Relaxed structures from a DFT study of interstitial Au in Ga2O3 (C2/m)

They can include metastable forms and reference structures, such as a clean host or a free molecule. Learned potentials proposed many of the starting structures, and made any amorphous part.

A periodic cell (AuGa32O48, charge +4, net moment 1 μB), relaxed in HSE06:
81
Lattice="7.5168 1.5199 -5.6385 -6.1282 7.5993 -0.0024 4.7396 7.5993 5.6432" pbc="T T T"
O 3.504 6.115 -5.196
Ga 5.363 3.023 -4.567
Ga 5.34 6.112 -4.549
O 7.239 3.018 -4.259
O 1.102 7.575 -4.209
Ga 2.097 9.104 -3.966
Ga 2.165 6.106 -3.936
O 4.986 1.462 -3.477
O 5.004 7.697 -3.471
O 4.989 4.545 -3.447
O 2.698 12.241 -2.361
O 2.636 3.06 -2.168
O 2.621 6.096 -2.162
O 8.752 7.41 -2.202
O 2.604 9.104 -2.212
Ga 10.073 6.005 -2.083
Ga 5.382 4.493 -1.682
Ga -0.735 6.04 -1.675
Ga 5.341 7.708 -1.71
Ga -0.655 9.095 -1.713
Ga 5.636 10.699 -1.692
O 0.286 4.548 -1.421
O 6.201 6.111 -1.366
O 0.283 7.543 -1.441
O 6.516 9.103 -1.408
O 0.333 10.629 -1.398
O 6.562 12.234 -1.359
Ga 2.173 4.583 -1.078
Ga 2.262 10.6 -1.131
Ga 2.218 1.557 -1.047
Ga 2.17 7.605 -1.048
Ga 8.389 9.159 -1.024
Ga 7.897 6.202 -0.826
O 4.219 10.651 -0.451
O 4.097 7.644 -0.355
O 10.245 9.061 -0.406
O -1.951 9.173 -0.363
O 4.127 4.559 -0.305
O -1.981 6.141 -0.316
O 4.194 13.714 -0.294
O 2.159 12.174 0.007
O 2.04 3.08 0.33
O 2.086 9.16 0.348
O 2.058 6.074 0.373
O 8.117 7.597 0.408
O -4.04 7.713 0.43
O 8.224 10.591 0.404
Ga 4.253 12.132 0.8
Ga 3.964 6.142 0.893
Ga -2.224 10.637 0.886
Ga 3.987 15.222 0.949
Ga 3.964 9.111 1.017
Ga -2.091 7.68 1.05
O -0.294 4.602 1.381
O -0.186 7.71 1.402
O 5.859 9.139 1.401
O 5.975 12.153 1.427
Ga 0.638 3.046 1.537
O 5.884 6.02 1.612
Ga 0.672 6.131 1.604
O 0.077 10.973 1.627
Ga 0.817 9.23 1.718
Ga 6.915 10.612 1.722
Ga 6.823 7.633 1.797
Au 1.663 12.199 1.858
O 3.577 10.7 2.126
O 3.737 4.559 2.207
O 3.68 7.544 2.181
O -2.319 9.259 2.169
O 3.347 13.419 2.168
Ga -0.753 12.211 3.153
O 1.271 9.123 3.486
O 1.264 15.24 3.512
O 1.126 12.219 3.698
Ga 4.122 7.547 3.972
Ga 4.053 10.614 3.95
O 5.053 9.114 4.234
O -0.976 13.674 4.295
Ga 0.893 10.567 4.794
Ga 0.87 13.834 4.824
O 2.765 10.634 5.303

A periodic cell (AuGa32O48, charge +2, net moment 1 μB), relaxed in HSE06:
81
Lattice="7.5168 1.5199 -5.6385 -6.1282 7.5993 -0.0024 4.7396 7.5993 5.6432" pbc="T T T"
O 3.355 6.134 -5.279
Ga 5.32 3.072 -4.591
Ga 5.238 6.097 -4.569
O 1.174 7.695 -4.386
O 7.216 3.122 -4.285
Ga 2.064 9.216 -3.964
Ga 1.973 6.11 -3.934
O 4.96 4.588 -3.451
O 4.991 1.543 -3.442
O 4.946 7.615 -3.423
O 2.593 2.977 -2.227
O 2.572 6.099 -2.211
O 2.594 9.194 -2.227
O 2.508 12.2 -2.203
O 8.738 7.613 -2.046
Ga 5.439 4.562 -1.684
Ga 5.423 7.597 -1.655
Ga -0.711 9.093 -1.671
Ga 5.426 10.625 -1.679
O 0.389 4.552 -1.353
O 6.416 6.088 -1.379
O 0.384 7.645 -1.388
O 6.416 9.11 -1.382
O 0.271 10.637 -1.378
O 6.371 12.171 -1.425
Ga 2.283 4.512 -1.13
Ga 2.277 7.678 -1.127
Ga 2.174 10.669 -1.056
Ga 2.172 1.509 -1.049
Ga 8.301 9.156 -0.982
Ga 8.3 6.067 -0.95
Ga -0.123 6.116 -0.552
O 4.081 4.575 -0.388
O 4.067 7.599 -0.368
O -2.053 9.057 -0.375
O 4.087 10.646 -0.384
O 4.073 13.645 -0.393
O -1.972 6.056 -0.296
O 10.19 9.178 -0.347
O 2.037 3.007 0.337
O 1.901 6.087 0.33
O 2.039 9.174 0.347
O -4.12 7.61 0.368
O 8.165 10.645 0.355
O 2.009 12.174 0.406
O 8.169 7.578 0.45
Ga 4.078 12.128 0.913
Ga 3.88 6.094 0.996
Ga 3.893 9.143 1.046
Ga -2.255 10.607 1.012
Ga 3.994 15.285 0.992
Ga -2.252 7.608 1.075
O -0.255 4.671 1.319
O 5.76 6.081 1.337
O -0.246 7.496 1.283
O -0.359 10.569 1.332
O 5.938 12.111 1.293
O 5.804 9.102 1.365
Ga 0.528 12.118 1.549
Ga 0.704 3.105 1.649
Ga 0.694 9.083 1.629
Ga 6.766 7.58 1.676
Ga 6.841 10.587 1.663
Ga 0.836 6.079 1.879
O 3.489 4.563 2.126
O 4.123 13.746 2.095
O 3.464 7.609 2.154
O -2.559 9.104 2.195
O 3.625 10.694 2.195
Au 2.607 13.125 3.086
O 1.102 9.119 3.418
O 0.869 12.174 3.447
O 1.023 15.123 3.481
Ga 3.928 7.663 3.922
Ga -2.191 12.133 3.892
Ga 4.057 10.688 3.99
O 4.992 9.127 4.241
O -1.295 13.698 4.192
Ga 0.736 10.611 4.639
Ga 0.455 13.726 4.77
O 2.659 10.706 5.248

A periodic cell (AuGa32O48, charge +4, net moment 1 μB), relaxed in DD-RSH-CAM:
81
Lattice="7.5168 1.5199 -5.6385 -6.1282 7.5993 -0.0024 4.7396 7.5993 5.6432" pbc="T T T"
O 3.525 6.115 -5.172
Ga 5.37 3.053 -4.548
Ga 5.346 6.123 -4.536
O 7.24 3.027 -4.265
O 1.126 7.586 -4.258
Ga 2.096 9.122 -3.974
Ga 2.164 6.113 -3.945
O 5.031 1.468 -3.495
O 5.035 4.565 -3.42
O 5.064 7.697 -3.442
O 2.691 12.243 -2.358
O 2.57 3.054 -2.178
O 2.552 6.099 -2.161
O 8.747 7.387 -2.21
O 2.539 9.116 -2.211
Ga 10.067 5.998 -2.1
Ga -0.738 6.028 -1.668
Ga 5.371 7.692 -1.674
Ga -0.664 9.101 -1.717
Ga 5.63 10.684 -1.701
Ga 5.399 4.509 -1.648
O 0.268 4.536 -1.395
O 0.259 7.546 -1.446
O 6.53 9.101 -1.406
O 0.317 10.631 -1.379
O 6.582 12.195 -1.362
O 6.23 6.108 -1.274
Ga 2.138 4.576 -1.095
Ga 2.142 7.624 -1.064
Ga 2.257 10.6 -1.098
Ga 2.206 1.548 -1.044
Ga 8.392 9.18 -1.013
Ga 7.958 6.181 -0.801
O 4.221 10.659 -0.476
O 4.062 7.652 -0.376
O 10.244 9.032 -0.437
O -1.976 9.185 -0.38
O 4.094 4.561 -0.317
O -1.984 6.15 -0.31
O 4.139 13.699 -0.306
O 2.171 12.157 0.049
O 2.017 3.075 0.331
O 2.012 6.077 0.374
O 8.146 7.587 0.413
O -4.032 7.689 0.43
O 2.085 9.178 0.358
O 8.247 10.597 0.412
Ga 4.241 12.095 0.83
Ga 3.855 6.146 0.857
Ga -2.275 10.634 0.87
Ga 4.029 15.237 0.911
Ga -2.087 7.677 1.048
Ga 3.995 9.102 1.023
O -0.298 4.608 1.385
O -0.185 7.736 1.4
O 5.908 9.132 1.351
O 5.988 12.174 1.38
Ga 0.624 3.056 1.55
Ga 0.638 6.144 1.623
O 5.699 6.194 1.596
Ga 0.812 9.263 1.716
Ga 6.893 10.631 1.701
O 0.1 11.037 1.657
Ga 6.9 7.691 1.787
Au 1.702 12.201 1.899
O 3.748 10.623 2.119
O 3.743 4.543 2.206
O 3.71 7.532 2.174
O -2.3 9.26 2.155
O 3.366 13.375 2.187
Ga -0.745 12.132 3.145
O 1.251 9.132 3.482
O 1.248 15.228 3.512
O 1.119 12.223 3.708
Ga 4.078 10.584 3.941
Ga 4.13 7.526 3.968
O -0.958 13.648 4.224
O 5.059 9.076 4.256
Ga 0.915 10.573 4.795
Ga 0.87 13.811 4.821
O 2.775 10.616 5.298

A periodic cell (AuGa32O48, charge +2, net moment 1 μB), relaxed in DD-RSH-CAM:
81
Lattice="7.5168 1.5199 -5.6385 -6.1282 7.5993 -0.0024 4.7396 7.5993 5.6432" pbc="T T T"
O 3.365 6.141 -5.277
Ga 5.328 3.07 -4.598
Ga 5.248 6.097 -4.581
O 1.173 7.689 -4.379
O 7.224 3.117 -4.296
Ga 2.059 9.209 -3.971
Ga 1.977 6.11 -3.939
O 5.002 4.59 -3.461
O 5.03 1.544 -3.446
O 4.985 7.612 -3.431
O 2.551 2.979 -2.226
O 2.535 6.1 -2.206
O 2.556 9.195 -2.226
O 2.467 12.198 -2.199
O 8.692 7.613 -2.042
Ga 5.442 4.564 -1.686
Ga 5.425 7.598 -1.655
Ga -0.702 9.094 -1.671
Ga 5.43 10.626 -1.679
O 6.404 6.089 -1.364
O 0.386 7.652 -1.361
O 6.406 9.111 -1.368
O 0.264 10.64 -1.369
O 6.367 12.17 -1.417
O 0.386 4.551 -1.328
Ga 2.277 4.511 -1.125
Ga 2.274 7.682 -1.125
Ga 2.168 10.668 -1.052
Ga 2.168 1.507 -1.048
Ga 8.292 9.156 -0.976
Ga 8.292 6.067 -0.943
Ga -0.109 6.119 -0.543
O 4.072 4.577 -0.401
O 4.058 7.6 -0.38
O -2.06 9.055 -0.388
O 10.181 9.172 -0.358
O 4.08 10.656 -0.393
O 4.064 13.643 -0.415
O -1.953 6.053 -0.307
O 2.046 3.001 0.35
O 1.902 6.086 0.345
O -4.113 7.598 0.372
O 2.048 9.183 0.36
O 8.172 10.648 0.36
O 2.007 12.185 0.424
O 8.17 7.58 0.46
Ga 4.084 12.135 0.9
Ga 3.884 6.097 0.99
Ga 3.898 9.152 1.045
Ga -2.25 10.603 1.007
Ga 3.995 15.283 0.987
Ga -2.246 7.604 1.064
O -0.246 4.667 1.316
O 5.761 6.084 1.336
O -0.238 7.493 1.277
O -0.356 10.571 1.325
O 5.941 12.118 1.288
O 5.809 9.107 1.359
Ga 0.699 3.098 1.647
Ga 0.688 9.085 1.626
Ga 0.516 12.121 1.552
Ga 6.756 7.585 1.675
Ga 6.835 10.594 1.656
Ga 0.823 6.077 1.881
O 3.533 4.562 2.121
O 4.099 13.737 2.068
O 3.506 7.613 2.153
O -2.519 9.097 2.188
O 3.662 10.703 2.193
Au 2.604 13.119 3.088
O 1.066 9.117 3.42
O 0.864 12.177 3.448
O 0.994 15.123 3.481
Ga 3.934 7.658 3.926
Ga -2.184 12.132 3.893
Ga 4.071 10.686 3.99
O 4.988 9.123 4.249
O -1.3 13.695 4.21
Ga 0.734 10.612 4.638
Ga 0.45 13.725 4.767
O 2.658 10.704 5.234
